Relaxed structures: BaSi2

In BaSi2, one Si atom in 16 was replaced by Cr, Br or Pd. All runs used one cell of 24 atoms, in which the atoms and the lattice relaxed.

BaSi2 (P4332), relaxed in r2SCAN0:
{"group": "P4_332", "cell": {"a": 6.716}, "sites": [["Ba", "4b", 0.125, 0.875, 0.375], ["Si", "8c", 0.0821, 0.4179, 0.5821]]}

Cr substituting for Si in BaSi2 (P4332), 1 in 16, spin-polarized, relaxed in r2SCAN:
{"group": "R3", "cell": {"a": 9.619, "c": 23.186}, "sites": [["Ba", "3a", 0, 0, 0.438], ["Ba", "3a", 0, 0, 0.9389], ["Ba", "9b", 0.0033, 0.2526, 0.1865], ["Ba", "9b", 0.0796, 0.4126, 0.3539], ["Cr", "3a", 0, 0, 0.7999], ["Si", "3a", 0, 0, 0.0827], ["Si", "3a", 0, 0, 0.2899], ["Si", "3a", 0, 0, 0.5862], ["Si", "9b", 0.0538, 0.7781, 0.5694], ["Si", "9b", 0.0545, 0.6057, 0.735], ["Si", "9b", 0.0997, 0.7158, 0.4721], ["Si", "9b", 0.113, 0.7229, 0.9713]]}

Cr substituting for Si in BaSi2 (P4332), 1 in 16, spin-polarized, relaxed in PBEsol:
{"group": "R3", "cell": {"a": 9.489, "c": 22.937}, "sites": [["Ba", "3a", 0, 0, 0.4378], ["Ba", "3a", 0, 0, 0.9388], ["Ba", "9b", 0.0011, 0.2538, 0.6872], ["Ba", "9b", 0.0055, 0.2538, 0.1869], ["Cr", "3a", 0, 0, 0.7994], ["Si", "3a", 0, 0, 0.0837], ["Si", "3a", 0, 0, 0.2892], ["Si", "3a", 0, 0, 0.586], ["Si", "9b", 0.053, 0.604, 0.7354], ["Si", "9b", 0.0557, 0.6099, 0.236], ["Si", "9b", 0.1036, 0.7144, 0.4719], ["Si", "9b", 0.1133, 0.7239, 0.971]]}

Cr substituting for Si in BaSi2 (P4332), 1 in 16, spin-polarized, relaxed in r2SCAN+rVV10:
{"group": "R3", "cell": {"a": 9.583, "c": 23.072}, "sites": [["Ba", "3a", 0, 0, 0.438], ["Ba", "3a", 0, 0, 0.9387], ["Ba", "9b", 0.0021, 0.2523, 0.1862], ["Ba", "9b", 0.0806, 0.4137, 0.3544], ["Cr", "3a", 0, 0, 0.7999], ["Si", "3a", 0, 0, 0.0826], ["Si", "3a", 0, 0, 0.2896], ["Si", "3a", 0, 0, 0.5863], ["Si", "9b", 0.0536, 0.7781, 0.5694], ["Si", "9b", 0.0546, 0.6052, 0.735], ["Si", "9b", 0.1001, 0.7184, 0.4719], ["Si", "9b", 0.1131, 0.7232, 0.9713]]}

Cr substituting for Si in BaSi2 (P4332), 1 in 16, spin-polarized, relaxed in r2SCAN0:
{"group": "R3", "cell": {"a": 9.605, "c": 23.091}, "sites": [["Ba", "3a", 0, 0, 0.4378], ["Ba", "3a", 0, 0, 0.939], ["Ba", "9b", 0.0024, 0.2527, 0.1862], ["Ba", "9b", 0.0792, 0.412, 0.3537], ["Cr", "3a", 0, 0, 0.8001], ["Si", "3a", 0, 0, 0.0828], ["Si", "3a", 0, 0, 0.2898], ["Si", "3a", 0, 0, 0.5871], ["Si", "9b", 0.0532, 0.7781, 0.5697], ["Si", "9b", 0.0546, 0.6044, 0.7349], ["Si", "9b", 0.0968, 0.7175, 0.472], ["Si", "9b", 0.1135, 0.7234, 0.9713]]}

Cr substituting for Si in BaSi2 (P4332), 1 in 16, spin-polarized, relaxed in HSE06:
{"group": "R3", "cell": {"a": 9.6, "c": 23.111}, "sites": [["Ba", "3a", 0, 0, 0.4379], ["Ba", "3a", 0, 0, 0.94], ["Ba", "9b", 0.0025, 0.2528, 0.1862], ["Ba", "9b", 0.0794, 0.4118, 0.3536], ["Cr", "3a", 0, 0, 0.8003], ["Si", "3a", 0, 0, 0.0833], ["Si", "3a", 0, 0, 0.2895], ["Si", "3a", 0, 0, 0.5871], ["Si", "9b", 0.0541, 0.7783, 0.5696], ["Si", "9b", 0.0543, 0.6038, 0.735], ["Si", "9b", 0.098, 0.7175, 0.4718], ["Si", "9b", 0.1137, 0.7239, 0.9711]]}

Br substituting for Si in BaSi2 (P4332), 1 in 16, relaxed in r2SCAN:
{"group": "R3", "cell": {"a": 9.796, "c": 23.124}, "sites": [["Ba", "3a", 0, 0, 0.4284], ["Ba", "3a", 0, 0, 0.9379], ["Ba", "9b", 0.0787, 0.4031, 0.8508], ["Ba", "9b", 0.0936, 0.4114, 0.3563], ["Br", "3a", 0, 0, 0.7911], ["Si", "3a", 0, 0, 0.0822], ["Si", "3a", 0, 0, 0.2855], ["Si", "3a", 0, 0, 0.5919], ["Si", "9b", 0.0058, 0.6097, 0.1417], ["Si", "9b", 0.0404, 0.7736, 0.5742], ["Si", "9b", 0.0569, 0.7892, 0.0662], ["Si", "9b", 0.1222, 0.7286, 0.9717]]}

Br substituting for Si in BaSi2 (P4332), 1 in 16, relaxed in PBEsol:
{"group": "R3", "cell": {"a": 9.637, "c": 22.935}, "sites": [["Ba", "3a", 0, 0, 0.4264], ["Ba", "3a", 0, 0, 0.9414], ["Ba", "9b", 0.0769, 0.4037, 0.8508], ["Ba", "9b", 0.0949, 0.4113, 0.3562], ["Br", "3a", 0, 0, 0.7958], ["Si", "3a", 0, 0, 0.0846], ["Si", "3a", 0, 0, 0.2835], ["Si", "3a", 0, 0, 0.591], ["Si", "9b", 0.0008, 0.6032, 0.1409], ["Si", "9b", 0.0446, 0.7746, 0.5744], ["Si", "9b", 0.0574, 0.7882, 0.0659], ["Si", "9b", 0.1246, 0.7315, 0.9709]]}

Br substituting for Si in BaSi2 (P4332), 1 in 16, relaxed in r2SCAN+rVV10:
{"group": "R3", "cell": {"a": 9.746, "c": 23.041}, "sites": [["Ba", "3a", 0, 0, 0.428], ["Ba", "3a", 0, 0, 0.9381], ["Ba", "9b", 0.078, 0.4025, 0.8508], ["Ba", "9b", 0.0937, 0.4116, 0.3565], ["Br", "3a", 0, 0, 0.7921], ["Si", "3a", 0, 0, 0.0827], ["Si", "3a", 0, 0, 0.285], ["Si", "3a", 0, 0, 0.5918], ["Si", "9b", 0.0047, 0.6082, 0.1415], ["Si", "9b", 0.0414, 0.774, 0.5743], ["Si", "9b", 0.0567, 0.7888, 0.0662], ["Si", "9b", 0.1225, 0.729, 0.9715]]}

Pd substituting for Si in BaSi2 (P4332), 1 in 16, relaxed in r2SCAN:
{"group": "R3", "cell": {"a": 9.572, "c": 23.104}, "sites": [["Ba", "3a", 0, 0, 0.4368], ["Ba", "3a", 0, 0, 0.9352], ["Ba", "9b", 0.0016, 0.2508, 0.6885], ["Ba", "9b", 0.0823, 0.4152, 0.8533], ["Pd", "3a", 0, 0, 0.8014], ["Si", "3a", 0, 0, 0.0828], ["Si", "3a", 0, 0, 0.2902], ["Si", "3a", 0, 0, 0.5845], ["Si", "9b", 0.0527, 0.7766, 0.5688], ["Si", "9b", 0.0545, 0.6096, 0.7358], ["Si", "9b", 0.1079, 0.7175, 0.4716], ["Si", "9b", 0.1121, 0.7221, 0.9718]]}

Pd substituting for Si in BaSi2 (P4332), 1 in 16, relaxed in PBEsol:
{"group": "R3", "cell": {"a": 9.461, "c": 22.854}, "sites": [["Ba", "3a", 0, 0, 0.4365], ["Ba", "3a", 0, 0, 0.9363], ["Ba", "9b", 0.0017, 0.2506, 0.6883], ["Ba", "9b", 0.0818, 0.4144, 0.8532], ["Pd", "3a", 0, 0, 0.8016], ["Si", "3a", 0, 0, 0.0838], ["Si", "3a", 0, 0, 0.2894], ["Si", "3a", 0, 0, 0.5847], ["Si", "9b", 0.054, 0.6081, 0.7361], ["Si", "9b", 0.0542, 0.7772, 0.5688], ["Si", "9b", 0.1095, 0.7191, 0.4713], ["Si", "9b", 0.1128, 0.7236, 0.9715]]}

Pd substituting for Si in BaSi2 (P4332), 1 in 16, relaxed in r2SCAN+rVV10:
{"group": "R3", "cell": {"a": 9.535, "c": 23.014}, "sites": [["Ba", "3a", 0, 0, 0.4366], ["Ba", "3a", 0, 0, 0.9353], ["Ba", "9b", 0.0019, 0.2505, 0.6886], ["Ba", "9b", 0.082, 0.4148, 0.8533], ["Pd", "3a", 0, 0, 0.8013], ["Si", "3a", 0, 0, 0.083], ["Si", "3a", 0, 0, 0.29], ["Si", "3a", 0, 0, 0.5845], ["Si", "9b", 0.0529, 0.7766, 0.5688], ["Si", "9b", 0.0545, 0.6092, 0.7358], ["Si", "9b", 0.108, 0.7178, 0.4715], ["Si", "9b", 0.1121, 0.7222, 0.9717]]}

Pd substituting for Si in BaSi2 (P4332), 1 in 16, relaxed in HSE06:
{"group": "R3", "cell": {"a": 9.543, "c": 23.034}, "sites": [["Ba", "3a", 0, 0, 0.4362], ["Ba", "3a", 0, 0, 0.9358], ["Ba", "9b", 0.0017, 0.2509, 0.6881], ["Ba", "9b", 0.0821, 0.4146, 0.8532], ["Pd", "3a", 0, 0, 0.8014], ["Si", "3a", 0, 0, 0.0836], ["Si", "3a", 0, 0, 0.2898], ["Si", "3a", 0, 0, 0.5849], ["Si", "9b", 0.0536, 0.7767, 0.569], ["Si", "9b", 0.0538, 0.608, 0.736], ["Si", "9b", 0.1081, 0.7193, 0.4713], ["Si", "9b", 0.1127, 0.7231, 0.9718]]}
